Relaxed structures: ScAg2In4

In ScAg2In4, one In atom in 16 was replaced by Zn, Ga or Cd. All runs used one cell of 28 atoms, in which the atoms and the lattice relaxed.

ScAg2In4 (P4/mmm), relaxed in r2SCAN:
{"group": "P4/mmm", "cell": {"a": 4.67, "c": 7.081}, "sites": [["Ag", "1b", 0, 0, 0.5], ["Ag", "1c", 0.5, 0.5, 0], ["In", "4i", 0, 0.5, 0.271], ["Sc", "1a", 0, 0, 0]]}

ScAg2In4 (P4/mmm), relaxed in PBEsol:
{"group": "P4/mmm", "cell": {"a": 4.626, "c": 7.018}, "sites": [["Ag", "1b", 0, 0, 0.5], ["Ag", "1c", 0.5, 0.5, 0], ["In", "4i", 0, 0.5, 0.2706], ["Sc", "1a", 0, 0, 0]]}

Zn substituting for In in ScAg2In4 (P4/mmm), 1 in 16, relaxed in r2SCAN:
28
Lattice="0 9.2853 0 -9.326 0 0 4.663 4.6426 7.0454" pbc="T T T"
Sc -4.663 0.006 0.001
Sc 0 0.047 0.029
Ag -7.048 2.321 0.01
Ag -2.278 2.321 0.01
Sc -4.663 4.637 0.001
Sc 0 4.595 0.029
Ag -6.994 6.964 0.036
Ag -2.332 6.964 0.036
In -4.663 2.321 1.905
Zn 0 2.321 1.866
In -7.002 4.573 1.916
In -2.324 4.573 1.916
In -4.663 6.964 1.911
In 0 6.964 1.926
In -7.002 9.355 1.916
In -2.324 9.355 1.916
Ag -4.663 4.636 3.533
Ag 0 4.567 3.46
Ag -4.663 9.292 3.533
Ag 0 9.361 3.46
In -2.319 4.633 5.132
In 2.319 4.633 5.132
In -4.663 6.964 5.126
In 0 6.964 5.093
In -2.319 9.295 5.132
In 2.319 9.295 5.132
In 0 11.607 5.114
In -4.663 11.607 5.184

Zn substituting for In in ScAg2In4 (P4/mmm), 1 in 16, relaxed in PBEsol:
28
Lattice="0 9.1972 0 -9.2389 0 0 4.6195 4.5986 6.9857" pbc="T T T"
Sc -4.619 0.002 0.001
Sc 0 0.047 0.028
Ag -6.98 2.299 0.008
Ag -2.259 2.299 0.008
Sc -4.619 4.596 0.001
Sc 0 4.552 0.028
Ag -6.927 6.898 0.033
Ag -2.312 6.898 0.033
In -4.619 2.299 1.882
Zn 0 2.299 1.854
In -6.938 4.529 1.897
In -2.301 4.529 1.897
In -4.619 6.898 1.895
In 0 6.898 1.905
In -6.938 9.266 1.897
In -2.301 9.266 1.897
Ag 0 4.531 3.436
Ag 0 9.264 3.436
Ag -4.619 4.59 3.501
Ag -4.619 9.206 3.501
In -2.298 4.59 5.092
In 2.298 4.59 5.092
In -4.619 6.898 5.084
In 0 6.898 5.057
In -2.298 9.206 5.092
In 2.298 9.206 5.092
In -4.619 11.497 5.142
In 0 11.497 5.069

Ga substituting for In in ScAg2In4 (P4/mmm), 1 in 16, relaxed in r2SCAN:
28
Lattice="0 9.2617 0 -9.3432 0 0 4.6716 4.6309 7.0619" pbc="T T T"
Sc 0 0.086 0.05
Sc 0 4.545 0.05
Ag -6.995 6.946 0.028
Ag -2.349 6.946 0.028
In -4.672 2.315 1.925
Ga 0 2.315 1.857
In -6.989 4.598 1.923
In -2.355 4.598 1.923
In -4.672 6.946 1.922
In 0 6.946 1.906
In -6.989 9.295 1.923
In -2.355 9.295 1.923
Ag 0 4.549 3.451
Ag 0 9.344 3.451
Ag -4.672 4.614 3.562
Ag -4.672 9.279 3.562
In -2.322 4.623 5.148
In 2.322 4.623 5.148
In -4.672 6.946 5.124
In 0 6.946 5.08
In -2.322 9.269 5.148
In 2.322 9.269 5.148
In 0 11.577 5.133
In -4.672 11.577 5.233
Sc 0 4.645 7.052
Ag -2.339 6.946 7.059
Ag 2.339 6.946 7.059
Sc 0 9.247 7.052

Ga substituting for In in ScAg2In4 (P4/mmm), 1 in 16, relaxed in PBEsol:
28
Lattice="0 9.1779 0 -9.2554 0 0 4.6277 4.5889 6.9971" pbc="T T T"
Sc 0 0.079 0.046
Ag -6.949 2.294 -0.001
Ag -2.307 2.294 -0.001
Sc 0 4.51 0.046
Ag -6.931 6.883 0.025
Ag -2.325 6.883 0.025
Ga 0 2.294 1.84
In -4.628 2.294 1.903
In -6.925 4.557 1.901
In -2.33 4.557 1.901
In -4.628 6.883 1.901
In 0 6.883 1.888
In -6.925 9.21 1.901
In -2.33 9.21 1.901
Ag 0 4.51 3.423
Ag 0 9.257 3.423
Ag -4.628 4.574 3.527
Ag -4.628 9.193 3.527
In 0 6.883 5.04
In -2.301 4.583 5.103
In 2.301 4.583 5.103
In -4.628 6.883 5.084
In -2.301 9.184 5.103
In 2.301 9.184 5.103
In 0 11.472 5.092
In -4.628 11.472 5.181
Sc 0 4.603 6.989
Sc 0 9.164 6.989

Cd substituting for In in ScAg2In4 (P4/mmm), 1 in 16, relaxed in r2SCAN:
28
Lattice="0 9.349 0 -9.3232 0 0 4.6616 4.6745 7.07" pbc="T T T"
Sc -4.662 4.68 0.007
Ag -6.996 7.012 0.015
Ag -2.328 7.012 0.015
Sc -4.662 9.343 0.007
In -4.662 2.337 1.909
Cd 0 2.337 1.914
In -7.013 4.636 1.916
In -2.311 4.636 1.916
In -4.662 7.012 1.915
In 0 7.012 1.938
In -7.013 9.387 1.916
In -2.311 9.387 1.916
Ag -4.662 4.683 3.525
Ag 0 4.673 3.541
Ag -4.662 9.341 3.525
Ag 0 9.351 3.541
In -2.329 4.669 5.15
In 2.329 4.669 5.15
In -2.329 9.355 5.15
In 2.329 9.355 5.15
In -4.662 11.686 5.135
In 0 11.686 5.142
In -4.662 7.012 5.174
In 0 7.012 5.158
Ag -2.349 7.012 7.066
Ag 2.349 7.012 7.066
Sc -4.662 9.373 7.061
Sc -4.662 13.999 7.061

Cd substituting for In in ScAg2In4 (P4/mmm), 1 in 16, relaxed in PBEsol:
28
Lattice="0 9.2601 0 -9.239 0 0 4.6195 4.63 7.0037" pbc="T T T"
Sc -4.62 4.636 0.006
Ag -6.933 6.945 0.014
Ag -2.306 6.945 0.014
Sc -4.62 9.254 0.006
In -4.62 2.315 1.888
Cd 0 2.315 1.895
In -6.95 4.59 1.896
In -2.289 4.59 1.896
In -4.62 6.945 1.892
In 0 6.945 1.914
In -6.95 9.3 1.896
In -2.289 9.3 1.896
Ag -4.62 4.637 3.491
Ag 0 4.631 3.509
Ag -4.62 9.253 3.491
Ag 0 9.259 3.509
In -2.31 4.625 5.105
In 2.31 4.625 5.105
In -4.62 6.945 5.125
In 0 6.945 5.113
In -2.31 9.265 5.105
In 2.31 9.265 5.105
In -4.62 11.575 5.092
In 0 11.575 5.092
Ag -2.327 6.945 6.999
Ag 2.327 6.945 6.999
Sc -4.62 9.28 6.996
Sc -4.62 13.87 6.996
